Relaxed structures: ScVMnCo

Films of ScVMnCo with (110) faces were cut to different thicknesses. Each has the bulk's composition, and bare surfaces. The in-plane lattice was held at the bulk's, and all atoms relaxed.

The (110) surface of ScVMnCo (P4mm), 4.1 Å film, relaxed in PBEsol (Quantum ESPRESSO) (doubtful):
8
Lattice="6.0539 0 0 0 4.1355 0 0 0 15.0694" pbc="T T F"
Sc 0.127 2.068 6.21
V 2.927 2.068 6.412
Co 1.72 0 6.761
Mn 4.307 0 7.059
Mn 4.307 2.068 8.01
Co 1.72 2.068 8.308
V 2.927 0 8.657
Sc 0.127 0 8.859

The (110) surface of ScVMnCo (P4mm), 6.2 Å film, relaxed in PBEsol (Quantum ESPRESSO) (doubtful):
12
Lattice="6.0539 0 0 0 4.1355 0 0 0 17.1387" pbc="T T F"
Sc 0.01 2.068 6.173
Mn 4.269 0 6.637
Co 1.71 0 6.675
V 3.052 2.068 6.694
Sc 0.022 0 8.569
V 3.106 0 8.569
Co 1.605 2.068 8.569
Mn 4.428 2.068 8.569
V 3.052 2.068 10.444
Co 1.71 0 10.464
Mn 4.269 0 10.502
Sc 0.01 2.068 10.965

The (110) surface of ScVMnCo (P4mm), 8.3 Å film, relaxed in PBEsol (Quantum ESPRESSO) (doubtful):
16
Lattice="6.0539 0 0 0 4.1355 0 0 0 19.2081" pbc="T T F"
Sc 6.046 2.068 6.171
Co 1.727 0 6.683
Mn 4.225 0 6.665
V 3.031 2.068 6.69
Sc 0.031 0 8.502
Mn 4.4 2.068 8.548
V 3.11 0 8.588
Co 1.646 2.068 8.551
V 3.11 2.068 10.62
Co 1.646 0 10.657
Mn 4.4 0 10.66
Sc 0.031 2.068 10.706
V 3.031 0 12.519
Co 1.727 2.068 12.525
Mn 4.225 2.068 12.543
Sc 6.046 0 13.037
